Relaxed structures: Ca2Rh3Al

In Ca2Rh3Al, one Al atom in 4 was replaced by Zn or In. All runs used one cell of 24 atoms, in which the atoms and the lattice relaxed.

Ca2Rh3Al (R-3m), relaxed in PBEsol:
{"group": "R-3m", "cell": {"a": 5.5, "c": 11.958}, "sites": [["Al", "3a", 0, 0, 0], ["Ca", "6c", 0, 0, 0.3735], ["Rh", "9d", 0, 0.5, 0.5]]}

Ca2Rh3Al (R-3m), relaxed in HSE06:
{"group": "R-3m", "cell": {"a": 5.576, "c": 11.834}, "sites": [["Al", "3a", 0, 0, 0], ["Ca", "6c", 0, 0, 0.3717], ["Rh", "9d", 0, 0.5, 0.5]]}

Ca2Rh3Al (R-3m), relaxed in HSE12s:
{"group": "R-3m", "cell": {"a": 5.581, "c": 11.749}, "sites": [["Al", "3a", 0, 0, 0], ["Ca", "6c", 0, 0, 0.3711], ["Rh", "9d", 0, 0.5, 0.5]]}

Zn substituting for Al in Ca2Rh3Al (R-3m), 1 in 4, relaxed in r2SCAN:
{"group": "R-3m", "cell": {"a": 11.043, "c": 12.076}, "sites": [["Al", "9e", 0, 0.5, 0], ["Ca", "6c", 0, 0, 0.3752], ["Ca", "18h", 0.0025, 0.5013, 0.6274], ["Rh", "18g", 0, 0.2501, 0.5], ["Rh", "18h", 0.0825, 0.1649, 0.1715], ["Zn", "3a", 0, 0, 0]]}

Zn substituting for Al in Ca2Rh3Al (R-3m), 1 in 4, relaxed in PBEsol:
{"group": "R-3m", "cell": {"a": 10.939, "c": 12.069}, "sites": [["Al", "9e", 0, 0.5, 0], ["Ca", "6c", 0, 0, 0.3758], ["Ca", "18h", 0.0028, 0.5014, 0.6266], ["Rh", "18g", 0, 0.2501, 0.5], ["Rh", "18h", 0.0825, 0.165, 0.1711], ["Zn", "3a", 0, 0, 0]]}

Zn substituting for Al in Ca2Rh3Al (R-3m), 1 in 4, relaxed in HSE06:
{"group": "R-3m", "cell": {"a": 11.099, "c": 11.953}, "sites": [["Al", "9e", 0, 0.5, 0], ["Ca", "6c", 0, 0, 0.3747], ["Ca", "18h", 0.0021, 0.501, 0.6284], ["Rh", "18g", 0, 0.2498, 0.5], ["Rh", "18h", 0.0827, 0.1654, 0.1727], ["Zn", "3a", 0, 0, 0]]}

Zn substituting for Al in Ca2Rh3Al (R-3m), 1 in 4, relaxed in HSE12s:
{"group": "R-3m", "cell": {"a": 11.108, "c": 11.875}, "sites": [["Al", "9e", 0, 0.5, 0], ["Ca", "6c", 0, 0, 0.3741], ["Ca", "18h", 0.0018, 0.5009, 0.6291], ["Rh", "18g", 0, 0.2498, 0.5], ["Rh", "18h", 0.0829, 0.1658, 0.173], ["Zn", "3a", 0, 0, 0]]}

In substituting for Al in Ca2Rh3Al (R-3m), 1 in 4, relaxed in r2SCAN:
{"group": "R-3m", "cell": {"a": 11.117, "c": 12.175}, "sites": [["Al", "9e", 0, 0.5, 0], ["Ca", "6c", 0, 0, 0.3756], ["Ca", "18h", 0.0028, 0.5014, 0.3723], ["In", "3a", 0, 0, 0], ["Rh", "18g", 0, 0.2495, 0.5], ["Rh", "18h", 0.0845, 0.169, 0.1747]]}

In substituting for Al in Ca2Rh3Al (R-3m), 1 in 4, relaxed in PBEsol:
{"group": "R-3m", "cell": {"a": 11.009, "c": 12.17}, "sites": [["Al", "9e", 0, 0.5, 0], ["Ca", "6c", 0, 0, 0.3763], ["Ca", "18h", 0.0023, 0.5012, 0.3732], ["In", "3a", 0, 0, 0], ["Rh", "18g", 0, 0.2496, 0.5], ["Rh", "18h", 0.0844, 0.1688, 0.1744]]}

In substituting for Al in Ca2Rh3Al (R-3m), 1 in 4, relaxed in HSE06:
{"group": "R-3m", "cell": {"a": 11.172, "c": 12.041}, "sites": [["Al", "9e", 0, 0.5, 0], ["Ca", "6c", 0, 0, 0.3747], ["Ca", "18h", 0.0029, 0.5015, 0.3712], ["In", "3a", 0, 0, 0], ["Rh", "18g", 0, 0.2495, 0.5], ["Rh", "18h", 0.0847, 0.1694, 0.1752]]}

In substituting for Al in Ca2Rh3Al (R-3m), 1 in 4, relaxed in HSE12s:
{"group": "R-3m", "cell": {"a": 11.181, "c": 11.958}, "sites": [["Al", "9e", 0, 0.5, 0], ["Ca", "6c", 0, 0, 0.3741], ["Ca", "18h", 0.003, 0.5015, 0.3704], ["In", "3a", 0, 0, 0], ["Rh", "18g", 0, 0.2492, 0.5], ["Rh", "18h", 0.0847, 0.1694, 0.1757]]}
